Relaxed structures: Sr2Sn

The outermost plane of Sr on both faces of a (001) film of Sr2Sn was replaced by Ca, Ba or Eu. The film has 12 atoms in its cell. They relaxed, at the in-plane lattice that an earlier step gave it.

A (001) film of Sr2Sn, about 10 Å thick, relaxed in PBEsol:
12
Lattice="8.1969 0 0 0 5.3529 0 0 0 21.6959" pbc="T T F"
Sr 7.989 1.338 6.704
Sr 2.977 4.015 7.47
Sn 6.276 4.015 7.465
Sr 5.368 1.338 9.18
Sn 2.023 1.338 9.261
Sr 8.155 4.015 10.183
Sr 4.057 4.015 11.513
Sn 6.122 1.338 12.435
Sr 1.27 1.338 12.516
Sn 2.177 4.015 14.231
Sr 7.075 4.015 14.226
Sr 3.89 1.338 14.992

A (001) film of Sr2Sn, about 10 Å thick, relaxed in r2SCAN:
12
Lattice="8.1969 0 0 0 5.3529 0 0 0 21.6959" pbc="T T F"
Sr 7.972 1.338 6.601
Sr 2.978 4.015 7.412
Sn 6.279 4.015 7.385
Sn 2.021 1.338 9.237
Sr 5.375 1.338 9.156
Sr 8.163 4.015 10.138
Sr 4.064 4.015 11.558
Sr 1.276 1.338 12.54
Sn 6.119 1.338 12.459
Sn 2.181 4.015 14.311
Sr 7.077 4.015 14.284
Sr 3.873 1.338 15.095

A (001) film of Sr2Sn, about 10 Å thick, with Ca for the outermost Sr, relaxed in PBEsol:
12
Lattice="8.1969 0 0 0 5.3529 0 0 0 21.2877" pbc="T T F"
Ca 7.972 1.338 6.779
Sr 2.969 4.015 7.229
Sn 6.321 4.015 7.269
Sr 5.337 1.338 8.979
Sn 2.027 1.338 9.053
Sr 8.162 4.015 9.986
Sr 4.063 4.015 11.302
Sn 6.125 1.338 12.235
Sr 1.239 1.338 12.309
Sn 2.223 4.015 14.019
Sr 7.068 4.015 14.058
Ca 3.873 1.338 14.509

A (001) film of Sr2Sn, about 10 Å thick, with Ca for the outermost Sr, relaxed in r2SCAN:
12
Lattice="8.1969 0 0 0 5.3529 0 0 0 21.2877" pbc="T T F"
Ca 7.953 1.338 6.689
Sr 2.973 4.015 7.16
Sn 6.326 4.015 7.196
Sn 2.02 1.338 9.021
Sr 5.343 1.338 8.959
Sr 8.173 4.015 9.945
Sr 4.075 4.015 11.343
Sr 1.244 1.338 12.328
Sn 6.119 1.338 12.266
Sn 2.227 4.015 14.091
Sr 7.071 4.015 14.128
Ca 3.855 1.338 14.598

A (001) film of Sr2Sn, about 10 Å thick, with Ba for the outermost Sr, relaxed in PBEsol:
12
Lattice="8.1969 0 0 0 5.3529 0 0 0 21.2877" pbc="T T F"
Ba 8.017 1.338 6.233
Sr 2.971 4.015 7.31
Sn 6.263 4.015 7.257
Sr 5.395 1.338 8.962
Sn 2.002 1.338 9.059
Sr 8.14 4.015 9.997
Sr 4.041 4.015 11.29
Sn 6.1 1.338 12.229
Sr 1.297 1.338 12.326
Sn 2.165 4.015 14.031
Sr 7.069 4.015 13.978
Ba 3.919 1.338 15.054

A (001) film of Sr2Sn, about 10 Å thick, with Ba for the outermost Sr, relaxed in r2SCAN:
12
Lattice="8.1969 0 0 0 5.3529 0 0 0 21.2877" pbc="T T F"
Ba 8.004 1.338 6.102
Sn 6.264 4.015 7.166
Sr 2.967 4.015 7.264
Sr 5.404 1.338 8.93
Sn 2.007 1.338 9.047
Sr 8.141 4.015 9.95
Sr 4.043 4.015 11.337
Sn 6.105 1.338 12.241
Sr 1.305 1.338 12.358
Sr 7.066 4.015 14.024
Sn 2.166 4.015 14.122
Ba 3.906 1.338 15.186

A (001) film of Sr2Sn, about 10 Å thick, with Eu for the outermost Sr, spin-polarized, relaxed in PBEsol:
12
Lattice="8.1969 0 0 0 5.3529 0 0 0 21.2877" pbc="T T F"
Eu 8.009 1.338 6.613
Sr 2.958 4.015 7.242
Sn 6.31 4.015 7.263
Sr 5.355 1.338 8.97
Sn 2.013 1.338 9.054
Sr 8.143 4.015 10.003
Sr 4.044 4.015 11.285
Sn 6.112 1.338 12.234
Sr 1.256 1.338 12.318
Sn 2.212 4.015 14.024
Sr 7.056 4.015 14.046
Eu 3.91 1.338 14.675

A (001) film of Sr2Sn, about 10 Å thick, with Eu for the outermost Sr, spin-polarized, relaxed in r2SCAN:
12
Lattice="8.1969 0 0 0 5.3529 0 0 0 21.2877" pbc="T T F"
Eu 7.996 1.338 6.483
Sr 2.961 4.015 7.183
Sn 6.304 4.015 7.189
Sr 5.364 1.338 8.947
Sn 2.01 1.338 9.029
Sr 8.153 4.015 9.959
Sr 4.055 4.015 11.329
Sr 1.265 1.338 12.341
Sn 6.108 1.338 12.259
Sn 2.206 4.015 14.099
Sr 7.06 4.015 14.105
Eu 3.897 1.338 14.805
